Relaxed structures: FeCoB

Biaxial strain was applied to FeCoB in the (001) plane. Positive strain is tensile. Indices refer to the conventional cell of the ordered crystal (Ima2). On the tetragonal axes of the simpler crystal in which Fe and Co aren't told apart, (001) is of the type {100}. The atoms and the rest of the lattice relaxed, so that the only stress is the imposed one.

FeCoB (Ima2), -0.75% biaxial strain in the (001) plane, spin-polarized, relaxed in PBEsol:
{"group": "Ima2", "cell": {"a": 4.118, "b": 4.938, "c": 4.999}, "sites": [["B", "4a", 0, 0, 0.2483], ["Co", "4b", 0.25, 0.163, 0.9167], ["Fe", "4b", 0.25, 0.6616, 0.0849]]}

FeCoB (Ima2), +0.75% biaxial strain in the (001) plane, spin-polarized, relaxed in PBEsol:
{"group": "Ima2", "cell": {"a": 4.18, "b": 5.013, "c": 4.937}, "sites": [["B", "4a", 0, 0, 0.2479], ["Co", "4b", 0.25, 0.165, 0.9172], ["Fe", "4b", 0.25, 0.6633, 0.085]]}

FeCoB (Ima2), +1.5% biaxial strain in the (001) plane, other dimensions held, spin-polarized, relaxed in PBEsol:
{"group": "Ima2", "cell": {"a": 4.211, "b": 5.05, "c": 4.968}, "sites": [["B", "4a", 0, 0, 0.2477], ["Co", "4b", 0.25, 0.1657, 0.9177], ["Fe", "4b", 0.25, 0.6635, 0.0846]]}
